Computed properties of CrGeF4 (C2/c)

CrGeF4 was derived from MnGeF4 (C2/c) by replacing Mn by Cr.

Method
PBEsol: plane-wave DFT (our DFT code), gave the structure
HSE06: hybrid DFT (our DFT code), at the PBEsol geometry
PET-OMat-S: machine-learned potential, relaxed for itself

Computing times, on virtual CPUs of a shared AMD EPYC server
Method | k-points | One run
PBEsol (our DFT code) | 5×5×7 | 80 s on 1 CPU
r2SCAN (VASP) | 5×5×7 | not given
PBE0 (our DFT code) | 3×3×4 | 71 s on 2 CPUs
HSE06 (our DFT code) | 3×3×4 | 72 s on 2 CPUs
PET-OMat-S | n/a | under 1 s on 1 CPU
PBEsol+DMFT (w2dynamics) | 8×8×8 | not given
One run is the wall time to compute the 12-atom cell from scratch, at fixed geometry with those k-points, plus any analysis of its bands, orbitals and charges, which differs between methods. Semilocal runs correct the energies, forces and stresses of HSE06 (our DFT code) for a coarse k-mesh, and a single run's time leaves them out. DMFT's k-points and times are for primitive cells, which can have fewer atoms, and one run covers its bands and all the iterations of its loop.

A machine-learned potential finds that this structure, once disturbed, distorts and gains at least 58 meV per atom. The HSE06 k-mesh is coarse, which can put its gap about 0.1 eV off. Bulk CrGeF4 was computed with parallel spins. At its relaxed geometry under PBEsol, the lower of two antiparallel starts ends about 30 meV per magnetic atom lower, so the moment, gap and stability given are not the ground state's.

Structure
The crystal is monoclinic (C2/c). Its primitive cell in POSCAR format:
CrGeF4
1.0
3.6475 -5.5681 0.0309
3.6475 5.5681 0.0309
-3.4589 0 4.0708
F Cr Ge
8 2 2
Direct
0.9281 0.347 0.1024
0.0719 0.653 0.8976
0.653 0.0719 0.3976
0.347 0.9281 0.6024
0.1877 0.2664 0.7178
0.8123 0.7336 0.2822
0.7336 0.8123 0.7822
0.2664 0.1877 0.2178
0.9367 0.0633 0.25
0.0633 0.9367 0.75
0.3361 0.6639 0.25
0.6639 0.3361 0.75

Stability
At 0 K, PBEsol finds it unstable in this magnetic order.

Properties
Method | Band gap (eV) | Formation energy (eV/atom) | Spin moment per atom (μB) | Volume per atom (Å³)
PBEsol | 0.31 | −1.983 | 0.67 | 13.88
HSE06 | 3.00 | n/a | 0.67 | n/a
PET-OMat-S | n/a | n/a | n/a | 14.59

In PBEsol the valence edge is mainly Cr d; the conduction edge is mainly Cr d. PBE0 typically makes a semiconductor's gap 0.5 eV too wide. The hybrid PBE0 in our DFT code disagrees on the band gap, giving 3.77 eV. Dynamical mean-field theory (PBEsol+DMFT in w2dynamics; U = 5.7 eV and J = 0.7 eV on Cr d; a static U of 12 eV on F p) describes the paramagnet at 600 K. Such results depend on U and J. The paramagnet is an insulator, but the Monte Carlo doesn't settle the size of its gap. It has unscreened d moments of up to 3.9 μB.